AuGe2SiP4 (Fmm2)

This crystal was modelled from AgGe2SiP4 (Fmm2) by replacing Ag by Au.

How was it computed?
We optimised the atoms and lattice with plane-wave r2SCAN in our DFT code, keeping the symmetry. For comparison we relaxed it with PBEsol (our DFT code), the machine-learned potential SevenNet-0 and SOGGA (VASP).

Computing times, on virtual CPUs of a shared AMD EPYC server
Method | k-points | One run
r2SCAN (our DFT code) | 8×8×8 | 2.2 min on 1 CPU
r2SCAN (GPAW) | 8×8×8 | not given
PBEsol (our DFT code) | 8×8×8 | 77 s on 1 CPU
SOGGA (VASP) | 8×8×8 | not given
MS2 (VASP) | 8×8×8 | not given
HSE06 (our DFT code) | 7×7×7 | 75 s on 6 CPUs
SevenNet-0 | n/a | under 1 s on 1 CPU
One run is the wall time to compute the 8-atom cell from scratch, at fixed geometry with those k-points, plus any analysis of its bands, orbitals and charges, which differs between methods.

The relaxed crystal lies within 0.1 Å of the higher symmetry I-42m. In a test of crystals so near a higher symmetry, about one in twenty had stopped over 1 meV per atom short of its minimum. Relaxed with r2SCAN (GPAW) in place of r2SCAN (our DFT code), this cell has proportions that differ by 7%, so its geometry is uncertain. The formation energy's elemental references include orthorhombic P. SOGGA is a GGA for solids, which keeps the gradient expansion to second order. The density of states is a broadened average over interpolated bands, and can be 20% or more from the value at the Fermi level itself. A review of the runs doubts the density of states and formation energy from r2SCAN (our DFT code), PBEsol (our DFT code), MS2 (VASP) and HSE06 (our DFT code), as the cell's symmetry or starting geometry may have kept it from a lower structure.

Where are the atoms?
The crystal is orthorhombic (Fmm2). Its primitive cell in extended XYZ format, in Å:
8
Lattice="0 3.954 5.1702 3.9691 0 5.1702 3.9691 3.954 0" pbc="T T T"
Si 3.969 3.954 5.11
P 3.969 5.837 6.371
P 3.969 2.071 6.371
P 2.079 3.954 3.855
P 5.859 3.954 3.855
Ge 1.985 1.977 2.521
Ge 5.954 5.931 7.692
Au 3.969 3.954 10.279

What is known of its stability?
At 0 K, PBEsol finds it unstable against strain.

What does the calculation predict?
Property | Method and value
Formation energy (eV/atom) | r2SCAN gives −0.032, PBEsol gives −0.040, SevenNet-0 gives −0.115, SOGGA gives −0.026
Volume per atom (Å³) | r2SCAN gives 20.29, PBEsol gives 20.07, SevenNet-0 gives 21.03, SOGGA gives 19.53
Density of states at E_F (states/eV per atom) | r2SCAN gives 0.31, PBEsol gives 0.32, SOGGA gives 0.18
Highest phonon at Γ (cm⁻¹) | PBEsol gives 449, SevenNet-0 gives 369

It has no band gap in r2SCAN. It has none in HSE06 either. In GPAW, r2SCAN gives a density of states at E_F of 0.19 states/eV per atom.